Relaxed structures: Y6AsN2S2

Films of Y6AsN2S2 with (110) faces were cut to different thicknesses. Each has the bulk's composition, and bare surfaces. Indices refer to the conventional cell of the ordered crystal (C2/m). The in-plane lattice was held at the bulk's, and all atoms relaxed.

Y6AsN2S2 (C2/m), relaxed in PBEsol:
{"group": "C2/m", "cell": {"a": 6.349, "b": 11.16, "c": 6.489, "beta": 109.05}, "sites": [["As", "2a", 0, 0, 0], ["N", "4h", 0, 0.1653, 0.5], ["S", "4g", 0, 0.3393, 0], ["Y", "4i", 0.2266, 0, 0.7125], ["Y", "8j", 0.2473, 0.1795, 0.2777]]}

Y6AsN2S2 (C2/m), relaxed in r2SCAN+D3(BJ):
{"group": "C2/m", "cell": {"a": 6.393, "b": 11.242, "c": 6.525, "beta": 109.04}, "sites": [["As", "2a", 0, 0, 0], ["N", "4h", 0, 0.1648, 0.5], ["S", "4g", 0, 0.339, 0], ["Y", "4i", 0.2268, 0, 0.7123], ["Y", "8j", 0.2473, 0.1789, 0.2785]]}

The (110) surface of Y6AsN2S2 (C2/m), 5.3 Å film, relaxed in r2SCAN:
11
Lattice="6.5555 -0.0011 0 -1.0474 6.4126 0 0 0 17.5106" pbc="T T F"
Y 2.905 4.034 6.713
S 4.359 6.225 6.815
Y 0.238 2.093 7.468
N 1.348 4.571 8.172
Y 3.148 0.446 8.533
As 4.462 2.874 8.755
Y -0.779 5.302 8.978
N 1.022 1.178 9.339
Y 2.131 3.655 10.042
S 3.519 5.935 10.695
Y 6.02 1.713 10.797

The (110) surface of Y6AsN2S2 (C2/m), 5.3 Å film, relaxed in PBEsol:
11
Lattice="6.4886 -0.0002 0 -1.0358 6.3354 0 0 0 17.5106" pbc="T T F"
Y 2.937 3.997 6.731
S 4.302 6.202 6.824
Y 0.253 2.148 7.506
N 1.311 4.471 8.131
Y 3.128 0.411 8.568
As 4.417 2.84 8.755
Y -0.782 5.269 8.943
N 1.035 1.209 9.379
Y 2.094 3.531 10.005
S 3.497 5.813 10.687
Y 5.898 1.683 10.78

The (110) surface of Y6AsN2S2 (C2/m), 5.3 Å film, relaxed in r2SCAN+D3(BJ):
11
Lattice="6.525 -0.0007 0 -1.042 6.3821 0 0 0 17.5106" pbc="T T F"
Y 2.906 4.009 6.705
S 4.348 6.2 6.814
Y 0.245 2.103 7.474
N 1.335 4.533 8.158
Y 3.137 0.437 8.526
As 4.442 2.86 8.755
Y -0.778 5.284 8.984
N 1.024 1.188 9.353
Y 2.114 3.618 10.037
S 3.494 5.903 10.697
Y 5.978 1.712 10.805

The (110) surface of Y6AsN2S2 (C2/m), 10.6 Å film, relaxed in r2SCAN:
22
Lattice="6.5555 -0.0011 0 -1.0474 6.4126 0 0 0 22.7954" pbc="T T F"
Y 2.876 4.028 6.679
S 4.391 6.237 6.784
Y 0.257 2.12 7.632
N 1.261 4.531 8.048
Y 3.156 0.454 8.342
As 4.444 2.916 8.661
Y -0.784 5.35 8.977
N 1.154 1.241 9.565
Y 2.091 3.531 10.042
S 3.391 5.943 10.508
Y 5.763 1.796 11.001
Y 2.116 0.414 11.795
S 3.441 2.679 12.287
Y 4.741 5.092 12.754
N 0.17 0.969 13.23
Y 1.061 3.273 13.818
As 2.388 5.706 14.134
Y 4.723 1.755 14.453
N 5.571 4.091 14.747
Y 1.066 0.091 15.163
S 2.441 2.385 16.011
Y 3.956 4.595 16.117

The (110) surface of Y6AsN2S2 (C2/m), 10.6 Å film, relaxed in PBEsol:
22
Lattice="6.4886 -0.0002 0 -1.0358 6.3354 0 0 0 22.7954" pbc="T T F"
Y 2.867 3.995 6.72
S 4.343 6.178 6.827
Y 0.261 2.117 7.692
N 1.241 4.462 8.063
Y 3.123 0.43 8.402
As 4.386 2.882 8.689
Y -0.785 5.297 9.003
N 1.14 1.23 9.605
Y 2.068 3.495 10.067
S 3.37 5.87 10.521
Y 5.693 1.781 11.009
Y 2.106 0.403 11.786
S 3.393 2.65 12.275
Y 4.695 5.025 12.728
N 0.171 0.955 13.191
Y 1.059 3.223 13.793
As 2.377 5.638 14.107
Y 4.676 1.754 14.393
N 5.522 4.058 14.732
Y 1.05 0.067 15.103
S 2.421 2.342 15.969
Y 3.896 4.525 16.075

The (110) surface of Y6AsN2S2 (C2/m), 10.6 Å film, relaxed in r2SCAN+D3(BJ):
22
Lattice="6.525 -0.0007 0 -1.042 6.3821 0 0 0 22.7954" pbc="T T F"
Y 2.87 4.004 6.682
S 4.379 6.208 6.791
Y 0.258 2.116 7.637
N 1.254 4.507 8.05
Y 3.142 0.448 8.349
As 4.422 2.902 8.673
Y -0.783 5.328 8.993
N 1.15 1.234 9.571
Y 2.078 3.514 10.049
S 3.378 5.915 10.511
Y 5.736 1.793 11.004
Y 2.107 0.406 11.792
S 3.423 2.667 12.284
Y 4.723 5.068 12.747
N 0.168 0.966 13.225
Y 1.059 3.255 13.803
As 2.378 5.679 14.122
Y 4.701 1.752 14.447
N 5.547 4.075 14.746
Y 1.06 0.085 15.158
S 2.422 2.374 16.005
Y 3.931 4.577 16.113

The (110) surface of Y6AsN2S2 (C2/m), 15.9 Å film, relaxed in r2SCAN:
33
Lattice="6.5555 -0.0011 0 -1.0474 6.4126 0 0 0 28.0802" pbc="T T F"
Y 2.868 4.034 6.641
S 4.387 6.24 6.755
Y 0.255 2.118 7.595
N 1.259 4.534 8.014
Y 3.153 0.454 8.319
As 4.442 2.919 8.623
Y -0.79 5.351 8.941
N 1.145 1.238 9.53
Y 2.089 3.54 9.999
S 3.403 5.944 10.491
Y 5.749 1.81 10.976
Y 2.09 0.424 11.781
S 3.436 2.71 12.242
Y 4.73 5.112 12.821
N 0.13 0.972 13.17
Y 1.059 3.258 13.669
As 2.369 5.749 14.04
Y 4.727 1.826 14.411
N 5.656 4.113 14.911
Y 0.009 6.385 15.259
S 2.35 2.375 15.838
Y 3.696 4.661 16.299
Y 0.037 3.275 17.105
S 1.336 5.553 17.59
Y 3.697 1.545 18.081
N 4.641 3.847 18.55
Y 5.529 6.146 19.139
As 1.345 2.166 19.457
Y 2.633 4.63 19.761
N 4.528 0.55 20.066
Y 5.531 2.966 20.485
S 0.352 5.257 21.325
Y 2.918 1.051 21.439

The (110) surface of Y6AsN2S2 (C2/m), 15.9 Å film, relaxed in PBEsol:
33
Lattice="6.4886 -0.0002 0 -1.0358 6.3354 0 0 0 28.0802" pbc="T T F"
Y 2.862 3.998 6.712
S 4.337 6.179 6.829
Y 0.26 2.116 7.683
N 1.237 4.461 8.058
Y 3.121 0.426 8.412
As 4.384 2.881 8.68
Y -0.792 5.296 9.001
N 1.13 1.229 9.605
Y 2.067 3.502 10.053
S 3.38 5.866 10.54
Y 5.678 1.791 11.01
Y 2.074 0.417 11.795
S 3.393 2.677 12.265
Y 4.683 5.044 12.835
N 0.13 0.967 13.174
Y 1.052 3.215 13.678
As 2.346 5.68 14.04
Y 4.676 1.809 14.402
N 5.598 4.057 14.906
Y 0.009 6.315 15.245
S 2.335 2.347 15.816
Y 3.654 4.607 16.285
Y 0.05 3.233 17.071
S 1.312 5.494 17.54
Y 3.661 1.522 18.027
N 4.598 3.795 18.475
Y 5.484 6.063 19.079
As 1.344 2.143 19.4
Y 2.607 4.598 19.668
N 4.491 0.563 20.023
Y 5.468 2.908 20.397
S 0.356 5.18 21.251
Y 2.866 1.026 21.368

The (110) surface of Y6AsN2S2 (C2/m), 15.9 Å film, relaxed in r2SCAN+D3(BJ):
33
Lattice="6.525 -0.0007 0 -1.042 6.3821 0 0 0 28.0802" pbc="T T F"
Y 2.862 4.01 6.656
S 4.374 6.211 6.774
Y 0.255 2.115 7.612
N 1.251 4.509 8.027
Y 3.138 0.447 8.338
As 4.419 2.904 8.646
Y -0.79 5.328 8.969
N 1.14 1.232 9.548
Y 2.076 3.523 10.018
S 3.389 5.915 10.506
Y 5.721 1.806 10.989
Y 2.081 0.417 11.788
S 3.419 2.697 12.25
Y 4.711 5.086 12.823
N 0.129 0.968 13.173
Y 1.056 3.243 13.667
As 2.359 5.721 14.04
Y 4.704 1.818 14.413
N 5.631 4.092 14.907
Y 0.007 6.357 15.257
S 2.341 2.363 15.831
Y 3.679 4.644 16.292
Y 0.038 3.254 17.091
S 1.329 5.528 17.574
Y 3.684 1.538 18.062
N 4.62 3.829 18.532
Y 5.507 6.115 19.111
As 1.341 2.157 19.434
Y 2.622 4.614 19.742
N 4.509 0.552 20.053
Y 5.505 2.946 20.468
S 0.344 5.232 21.306
Y 2.898 1.051 21.424
